Relaxed structures: SnSTe

A uniaxial stress strained SnSTe along [1-100]. Positive strain is tensile. Indices refer to the conventional cell of the ordered crystal (P63mc). The atoms and the rest of the lattice relaxed, so that the only stress is the imposed one.

SnSTe (P63mc), relaxed in r2SCAN+D3(BJ) (our DFT code):
{"group": "P6_3mc", "cell": {"a": 3.897, "c": 12.381}, "sites": [["S", "2b", "1/3", "2/3", 0.2499], ["Sn", "2b", "1/3", "2/3", 0.6354], ["Te", "2a", 0, 0, 0.4897]]}

SnSTe (P63mc), relaxed in HSE06+D3(BJ) (our DFT code):
{"group": "P6_3mc", "cell": {"a": 3.85, "c": 11.826}, "sites": [["S", "2b", "1/3", "2/3", 0.2545], ["Sn", "2b", "1/3", "2/3", 0.6356], ["Te", "2a", 0, 0, 0.4849]]}

SnSTe (P63mc), relaxed in LDA (SIESTA) (doubtful: it relaxed to a cell whose proportions differ from the given one's by over 8%):
{"group": "P6_3mc", "cell": {"a": 3.947, "c": 11.113}, "sites": [["S", "2b", "1/3", "2/3", 0.2662], ["Sn", "2b", "1/3", "2/3", 0.6367], ["Te", "2a", 0, 0, 0.472]]}

SnSTe (P63mc), -1% uniaxial strain along [1-100], relaxed in r2SCAN+D3(BJ) (our DFT code):
{"group": "Cmc2_1", "cell": {"a": 3.914, "b": 6.683, "c": 12.428}, "sites": [["S", "4a", 0, 0.3349, 0.7503], ["Sn", "4a", 0, 0.3326, 0.3645], ["Te", "4a", 0, 0.0034, 0.0102]]}

SnSTe (P63mc), -1% uniaxial strain along [1-100], relaxed in rVV10 (our DFT code):
{"group": "Cmc2_1", "cell": {"a": 4.023, "b": 6.855, "c": 12.069}, "sites": [["S", "4a", 0, 0.3361, 0.7423], ["Sn", "4a", 0, 0.331, 0.3633], ["Te", "4a", 0, 0.0064, 0.0194]]}

SnSTe (P63mc), -1% uniaxial strain along [1-100], relaxed in HSE06+D3(BJ) (our DFT code):
{"group": "Cmc2_1", "cell": {"a": 3.867, "b": 6.602, "c": 11.85}, "sites": [["S", "4a", 0, 0.3349, 0.7454], ["Sn", "4a", 0, 0.3324, 0.3644], ["Te", "4a", 0, 0.0032, 0.0152]]}

SnSTe (P63mc), +1% uniaxial strain along [1-100], relaxed in r2SCAN+D3(BJ) (our DFT code):
{"group": "Cmc2_1", "cell": {"a": 3.878, "b": 6.818, "c": 12.351}, "sites": [["S", "4a", 0, 0.332, 0.2501], ["Sn", "4a", 0, 0.333, 0.8646], ["Te", "4a", 0, 0.0024, 0.0103]]}

SnSTe (P63mc), +1% uniaxial strain along [1-100], relaxed in rVV10 (our DFT code):
{"group": "Cmc2_1", "cell": {"a": 3.969, "b": 6.994, "c": 11.999}, "sites": [["S", "4a", 0, 0.3316, 0.2419], ["Sn", "4a", 0, 0.3337, 0.8634], ["Te", "4a", 0, 0.0043, 0.0198]]}

SnSTe (P63mc), +1% uniaxial strain along [1-100], relaxed in HSE06+D3(BJ) (our DFT code):
{"group": "Cmc2_1", "cell": {"a": 3.835, "b": 6.735, "c": 11.784}, "sites": [["S", "4a", 0, 0.3318, 0.2454], ["Sn", "4a", 0, 0.3337, 0.8644], ["Te", "4a", 0, 0.0026, 0.0152]]}

SnSTe (P63mc), +2% uniaxial strain along [1-100], relaxed in r2SCAN+D3(BJ) (our DFT code):
{"group": "Cmc2_1", "cell": {"a": 3.861, "b": 6.885, "c": 12.324}, "sites": [["S", "4a", 0, 0.3302, 0.25], ["Sn", "4a", 0, 0.3333, 0.8646], ["Te", "4a", 0, 0.0046, 0.0103]]}

SnSTe (P63mc), +2% uniaxial strain along [1-100], relaxed in rVV10 (our DFT code):
{"group": "Cmc2_1", "cell": {"a": 3.938, "b": 7.063, "c": 11.996}, "sites": [["S", "4a", 0, 0.3302, 0.2418], ["Sn", "4a", 0, 0.333, 0.8632], ["Te", "4a", 0, 0.0076, 0.0199]]}

SnSTe (P63mc), +2% uniaxial strain along [1-100], relaxed in HSE06+D3(BJ) (our DFT code):
{"group": "Cmc2_1", "cell": {"a": 3.819, "b": 6.802, "c": 11.747}, "sites": [["S", "4a", 0, 0.3301, 0.2452], ["Sn", "4a", 0, 0.3341, 0.8643], ["Te", "4a", 0, 0.0047, 0.0155]]}

SnSTe (P63mc), +2% uniaxial strain along [1-100], relaxed in LDA (SIESTA) (doubtful: it relaxed to a cell whose proportions differ from the given one's by over 8%):
{"group": "Cmc2_1", "cell": {"a": 3.918, "b": 6.973, "c": 11.025}, "sites": [["S", "4a", 0, 0.3332, 0.2333], ["Sn", "4a", 0, 0.3339, 0.8632], ["Te", "4a", 0, 0.0048, 0.0286]]}

SnSTe (P63mc), +2% uniaxial strain along [1-100], other dimensions held, relaxed in r2SCAN+D3(BJ) (our DFT code):
{"group": "Cmc2_1", "cell": {"a": 3.897, "b": 6.885, "c": 12.381}, "sites": [["S", "4a", 0, 0.3309, 0.251], ["Sn", "4a", 0, 0.3334, 0.8648], ["Te", "4a", 0, 0.0032, 0.0092]]}

SnSTe (P63mc), +2% uniaxial strain along [1-100], other dimensions held, relaxed in rVV10 (our DFT code):
{"group": "Cmc2_1", "cell": {"a": 3.998, "b": 7.063, "c": 12.026}, "sites": [["S", "4a", 0, 0.3318, 0.2428], ["Sn", "4a", 0, 0.3323, 0.8637], ["Te", "4a", 0, 0.0035, 0.0186]]}
